Relaxed structures: Hf2Ni2Si3

One point defect at a time was put into Hf2Ni2Si3: Si vacancy (6-fold site); Ni interstitial. The perfect cell has 28 atoms. Its lattice was held, and the atoms relaxed.

A neutral Si vacancy (6-fold site) in Hf2Ni2Si3 (P21/m), 28-atom cell, relaxed in r2SCAN:
27
Lattice="3.8248 0 6.3744 3.8248 0 -6.3744 1.9124 8.2203 0" pbc="T T T"
Hf 3.825 2.58 -4.762
Si 5.737 4.587 -4.784
Hf 5.736 7.37 -4.78
Si 5.751 1.095 -3.576
Ni 3.824 5.023 -3.487
Ni 5.76 3.219 -2.857
Si 3.814 7.126 -2.775
Hf 3.825 0.82 -1.594
Si 3.83 3.616 -1.594
Hf 5.802 5.586 -1.594
Si 3.814 7.126 -0.412
Si 7.657 7.152 -0.398
Ni 1.896 3.201 -0.331
Ni 5.76 3.219 -0.33
Ni 3.824 5.023 0.3
Si 1.899 1.076 0.392
Si 5.751 1.095 0.389
Ni 7.648 5.069 0.38
Hf 3.825 2.58 1.575
Si 5.737 4.587 1.597
Hf 5.736 7.37 1.593
Si 5.724 1.076 2.795
Ni 3.823 5.069 2.807
Ni 5.721 3.201 3.518
Si 3.832 7.152 3.585
Hf 3.825 0.862 4.781
Hf 5.665 5.556 4.781

A neutral Si vacancy (6-fold site) in Hf2Ni2Si3 (P21/m), 28-atom cell, relaxed in PBEsol:
27
Lattice="3.81 0 6.3506 3.81 0 -6.3506 1.905 8.1996 0" pbc="T T T"
Si 5.715 4.575 -4.767
Hf 5.714 7.353 -4.761
Hf 3.811 2.569 -4.739
Si 5.728 1.095 -3.56
Ni 3.811 5.003 -3.478
Ni 5.754 3.216 -2.84
Si 3.797 7.105 -2.769
Hf 3.808 0.816 -1.588
Si 3.815 3.602 -1.588
Hf 5.778 5.579 -1.588
Si 3.797 7.105 -0.407
Si 7.629 7.131 -0.393
Ni 1.873 3.198 -0.335
Ni 5.754 3.216 -0.335
Ni 3.811 5.003 0.303
Si 1.892 1.075 0.389
Si 5.728 1.095 0.385
Ni 7.618 5.04 0.37
Hf 3.811 2.569 1.564
Si 5.715 4.575 1.592
Hf 5.714 7.353 1.585
Si 5.702 1.075 2.786
Ni 3.808 5.04 2.806
Ni 5.683 3.198 3.511
Si 3.819 7.131 3.568
Hf 3.811 0.89 4.763
Hf 5.644 5.549 4.763

A neutral Ni interstitial in Hf2Ni2Si3 (P21/m), 28-atom cell, relaxed in r2SCAN:
29
Lattice="3.8248 0 6.3744 3.8248 0 -6.3744 1.9124 8.2203 0" pbc="T T T"
Hf 3.834 2.618 -4.781
Si 5.775 4.656 -4.781
Hf 5.531 7.586 -4.781
Si 5.736 1.087 -3.585
Ni 3.822 5.104 -3.554
Ni 5.759 3.161 -2.852
Si 3.826 7.188 -2.761
Si 7.652 7.153 -2.757
Si 3.828 3.587 -1.741
Hf 3.827 0.821 -1.603
Hf 5.737 5.647 -1.595
Si 3.827 7.153 -0.43
Si 7.651 7.188 -0.427
Ni 1.935 3.161 -0.335
Ni 5.721 3.207 -0.327
Ni 3.817 4.757 0.137
Si 1.911 1.087 0.398
Si 5.738 1.13 0.366
Ni 7.647 5.104 0.366
Hf 3.815 2.549 1.594
Si 5.691 4.662 1.594
Ni 3.818 6.415 1.594
Hf 5.946 7.565 1.594
Si 5.738 1.13 2.821
Ni 3.817 4.757 3.05
Ni 5.721 3.207 3.514
Hf 3.827 0.821 4.79
Hf 5.737 5.647 4.783
Si 3.828 3.587 4.928

A neutral Ni interstitial in Hf2Ni2Si3 (P21/m), 28-atom cell, relaxed in PBEsol:
29
Lattice="3.81 0 6.3506 3.81 0 -6.3506 1.905 8.1996 0" pbc="T T T"
Hf 3.821 2.608 -4.763
Si 5.755 4.649 -4.763
Hf 5.51 7.569 -4.763
Si 5.713 1.083 -3.568
Ni 3.807 5.086 -3.543
Ni 5.743 3.156 -2.839
Si 3.812 7.167 -2.755
Si 7.622 7.131 -2.742
Si 3.814 3.573 -1.742
Hf 3.812 0.821 -1.594
Hf 5.715 5.636 -1.589
Si 3.812 7.131 -0.433
Si 7.622 7.167 -0.42
Ni 1.933 3.156 -0.336
Ni 5.694 3.206 -0.327
Ni 3.8 4.74 0.134
Si 1.903 1.083 0.392
Si 5.718 1.131 0.362
Ni 7.617 5.086 0.367
Hf 3.799 2.537 1.588
Si 5.666 4.657 1.588
Ni 3.805 6.401 1.588
Hf 5.923 7.549 1.588
Si 5.718 1.131 2.814
Ni 3.8 4.74 3.041
Ni 5.694 3.206 3.502
Hf 3.812 0.821 4.77
Hf 5.715 5.636 4.764
Si 3.814 3.573 4.917
